Relaxed structures: MgWO4

In MgWO4, one W atom in 4 was replaced by Mn, Cd or In. All runs used one cell of 24 atoms, in which the atoms and the lattice relaxed.

Mn substituting for W in MgWO4 (P2/c), 1 in 4, spin-polarized, relaxed in r2SCAN:
24
Lattice="-4.5913 0 -4.8781 4.7391 0 -4.8664 -4.6652 -5.6361 -0.0058" pbc="T T T"
W -2.19 -3.836 -8.471
Mg 0.129 -0.959 -8.526
O -5.688 -4.931 -7.819
O -1.241 -2.208 -7.566
O -3.233 -3.398 -6.979
O -3.357 -0.76 -6.756
O 1.214 -0.674 -6.812
Mg -4.593 -4.637 -6.113
Mn -2.24 -1.807 -6.093
O -1.124 -0.76 -5.431
O 3.636 -0.674 -5.362
O -5.896 -3.4 -5.16
O -1.248 -3.398 -5.207
O -3.24 -2.208 -4.621
O 1.389 -2.214 -4.562
O -3.495 -4.983 -4.399
O -8.123 -4.931 -4.379
W -2.29 -3.836 -3.715
Mg 0.055 -1.005 -3.654
O -5.725 -4.983 -2.921
O -1.278 -2.214 -2.746
O -3.324 -3.4 -2.16
Mg -4.627 -4.637 -1.207
W -2.314 -1.783 -1.221

Mn substituting for W in MgWO4 (P2/c), 1 in 4, spin-polarized, relaxed in PBEsol:
24
Lattice="-4.5974 0 -4.8685 4.7558 0 -4.8666 -4.6766 -5.6293 -0.0009" pbc="T T T"
W -2.186 -3.827 -8.461
Mg 0.139 -0.967 -8.518
O -5.688 -4.924 -7.809
O -1.244 -2.209 -7.556
O -3.224 -3.388 -6.963
O 1.224 -0.669 -6.805
O -3.361 -0.766 -6.735
Mg -4.592 -4.624 -6.103
Mn -2.239 -1.803 -6.085
O -1.118 -0.766 -5.435
O 3.65 -0.669 -5.363
O -5.905 -3.39 -5.15
O -1.255 -3.388 -5.207
O -3.235 -2.209 -4.613
O 1.398 -2.217 -4.557
O -3.503 -4.981 -4.385
O -8.144 -4.924 -4.363
W -2.293 -3.827 -3.709
Mg 0.059 -1.007 -3.651
O -5.731 -4.981 -2.918
O -1.28 -2.217 -2.744
O -3.33 -3.39 -2.153
Mg -4.643 -4.624 -1.2
W -2.319 -1.784 -1.217

Mn substituting for W in MgWO4 (P2/c), 1 in 4, spin-polarized, relaxed in r2SCAN+rVV10:
24
Lattice="-4.5765 0 -4.8676 4.7201 0 -4.8524 -4.6483 -5.6154 -0.0076" pbc="T T T"
Mg 0.126 -0.958 -8.505
W -2.187 -3.824 -8.45
O -5.668 -4.919 -7.8
O -1.236 -2.198 -7.547
O -3.229 -3.382 -6.96
O 1.206 -0.666 -6.797
O -3.349 -0.749 -6.744
Mg -4.581 -4.624 -6.099
Mn -2.234 -1.797 -6.079
O -1.12 -0.749 -5.413
O 3.622 -0.666 -5.345
O -1.24 -3.382 -5.198
O -5.872 -3.386 -5.149
O -3.233 -2.198 -4.61
O 1.377 -2.209 -4.549
O -3.485 -4.971 -4.392
O -8.097 -4.919 -4.373
W -2.281 -3.824 -3.708
Mg 0.054 -1 -3.645
O -5.704 -4.971 -2.913
O -1.269 -2.209 -2.741
O -3.317 -3.386 -2.156
Mg -4.608 -4.624 -1.207
W -2.306 -1.775 -1.219

Cd substituting for W in MgWO4 (P2/c), 1 in 4, spin-polarized, relaxed in r2SCAN:
24
Lattice="-4.6337 0 -5.142 4.6997 0 -5.0526 -4.6667 -5.7362 -0.0447" pbc="T T T"
W -2.17 -3.89 -9.01
Mg 0.058 -0.879 -8.92
O -5.78 -5.003 -8.194
O -1.221 -2.327 -8.237
O -3.346 -3.524 -7.516
O 1.144 -0.705 -7.085
Mg -4.605 -4.731 -6.464
Cd -2.292 -1.987 -6.394
O 3.605 -0.705 -5.614
O -0.932 -0.584 -5.555
O -5.932 -3.494 -5.546
O -1.238 -3.524 -5.272
O 1.367 -2.241 -4.826
O -8.137 -5.003 -4.683
O -3.49 -5.057 -4.584
O -3.363 -2.327 -4.551
W -2.414 -3.89 -3.778
Mg 0.025 -1.057 -3.823
O -5.793 -5.057 -3.151
O -1.317 -2.241 -2.82
O -3.352 -3.494 -2.189
O 0.981 -0.584 -2.091
Mg -4.678 -4.731 -1.272
W -2.325 -1.8 -1.297

Cd substituting for W in MgWO4 (P2/c), 1 in 4, spin-polarized, relaxed in PBEsol:
24
Lattice="-4.6271 0 -5.1297 4.6875 0 -5.0354 -4.6573 -5.7348 -0.0471" pbc="T T T"
W -2.192 -3.888 -8.95
Mg 0.053 -0.886 -8.894
O -5.764 -5 -8.181
O -1.237 -2.311 -8.223
O -3.338 -3.523 -7.468
O 1.129 -0.719 -7.053
Mg -4.615 -4.734 -6.442
Cd -2.291 -1.952 -6.377
O -5.933 -3.479 -5.526
O -0.94 -0.584 -5.538
O -1.244 -3.523 -5.286
O 1.357 -2.252 -4.796
O -8.132 -5 -4.667
O -3.497 -5.058 -4.584
O -3.345 -2.311 -4.531
W -2.39 -3.888 -3.803
Mg 0.023 -1.047 -3.812
O -5.772 -5.058 -3.134
O -1.312 -2.252 -2.828
O -3.337 -3.479 -2.192
O 0.985 -0.584 -2.086
Mg -4.655 -4.734 -1.276
W -2.321 -1.835 -1.294
O -1.084 -0.719 -0.571

Cd substituting for W in MgWO4 (P2/c), 1 in 4, spin-polarized, relaxed in r2SCAN+rVV10:
24
Lattice="-4.6133 0 -5.1279 4.6758 0 -5.0358 -4.6446 -5.7153 -0.0461" pbc="T T T"
W -2.162 -3.877 -8.979
Mg 0.055 -0.874 -8.893
O -5.757 -4.991 -8.167
O -1.211 -2.318 -8.21
O -3.339 -3.507 -7.492
O 1.131 -0.698 -7.064
Mg -4.584 -4.713 -6.445
Cd -2.283 -1.979 -6.375
O 3.591 -0.698 -5.595
O -5.9 -3.478 -5.533
O -0.939 -0.577 -5.534
O -1.228 -3.507 -5.259
O 1.355 -2.236 -4.808
O -8.099 -4.991 -4.676
O -3.478 -5.046 -4.581
O -3.356 -2.318 -4.541
W -2.405 -3.877 -3.771
Mg 0.023 -1.052 -3.811
O -5.765 -5.046 -3.134
O -1.308 -2.236 -2.815
O -3.342 -3.478 -2.182
O 0.986 -0.577 -2.089
Mg -4.658 -4.713 -1.27
W -2.314 -1.794 -1.293

In substituting for W in MgWO4 (P2/c), 1 in 4, spin-polarized, relaxed in r2SCAN:
24
Lattice="-4.6678 0 -5.1468 4.6502 0 -4.9808 -4.659 -5.7672 -0.083" pbc="T T T"
W -2.329 -3.939 -8.96
Mg -0.015 -0.898 -8.862
O -5.842 -5.082 -8.161
O -1.281 -2.298 -8.182
O -3.394 -3.554 -7.46
O 1.079 -0.738 -6.994
Mg -4.649 -4.759 -6.434
In -2.34 -1.98 -6.371
O -5.992 -3.501 -5.564
O -0.984 -0.591 -5.522
O -1.287 -3.554 -5.282
O -8.157 -5.082 -4.748
O 1.326 -2.251 -4.721
O -3.513 -5.035 -4.582
O -3.4 -2.298 -4.56
W -2.352 -3.939 -3.783
Mg -0.007 -0.986 -3.798
O -5.818 -5.035 -3.18
O -1.339 -2.251 -2.874
O -3.339 -3.501 -2.197
O 0.97 -0.591 -2.074
Mg -4.682 -4.759 -1.327
W -2.332 -1.848 -1.307
O -1.092 -0.738 -0.602

In substituting for W in MgWO4 (P2/c), 1 in 4, spin-polarized, relaxed in PBEsol:
24
Lattice="-4.6759 0 -5.1214 4.6778 0 -4.9739 -4.6768 -5.7628 -0.0737" pbc="T T T"
W -2.335 -3.928 -8.891
Mg 0.002 -0.918 -8.833
O -1.296 -2.305 -8.158
O -5.83 -5.058 -8.135
O -3.394 -3.555 -7.4
O 1.093 -0.743 -6.975
Mg -4.669 -4.765 -6.388
In -2.337 -1.909 -6.346
O -6.013 -3.486 -5.529
O -0.95 -0.595 -5.507
O -1.28 -3.555 -5.293
O -8.198 -5.058 -4.706
O 1.341 -2.258 -4.708
O -3.514 -5.043 -4.562
O -3.379 -2.305 -4.535
W -2.339 -3.928 -3.802
Mg 0.001 -0.986 -3.786
O -5.838 -5.043 -3.157
O -1.34 -2.258 -2.864
O -3.339 -3.486 -2.19
O 0.951 -0.595 -2.064
Mg -4.684 -4.765 -1.331
W -2.338 -1.866 -1.299
O -1.091 -0.743 -0.596

In substituting for W in MgWO4 (P2/c), 1 in 4, spin-polarized, relaxed in r2SCAN+rVV10:
24
Lattice="-4.6462 0 -5.1348 4.6244 0 -4.9654 -4.6353 -5.7503 -0.0847" pbc="T T T"
W -2.317 -3.929 -8.936
Mg -0.019 -0.89 -8.838
O -1.268 -2.296 -8.161
O -5.817 -5.073 -8.135
O -3.386 -3.539 -7.442
O 1.067 -0.73 -6.978
Mg -4.626 -4.747 -6.419
In -2.331 -1.972 -6.355
O -5.957 -3.488 -5.554
O -0.99 -0.583 -5.502
O -1.277 -3.539 -5.268
O -8.116 -5.073 -4.744
O 1.313 -2.247 -4.707
O -3.499 -5.028 -4.579
O -3.395 -2.296 -4.549
W -2.345 -3.929 -3.774
Mg -0.008 -0.983 -3.788
O -5.788 -5.028 -3.165
O -1.329 -2.247 -2.868
O -3.33 -3.488 -2.191
O 0.973 -0.583 -2.073
Mg -4.66 -4.747 -1.326
W -2.32 -1.84 -1.305
O -1.083 -0.73 -0.597
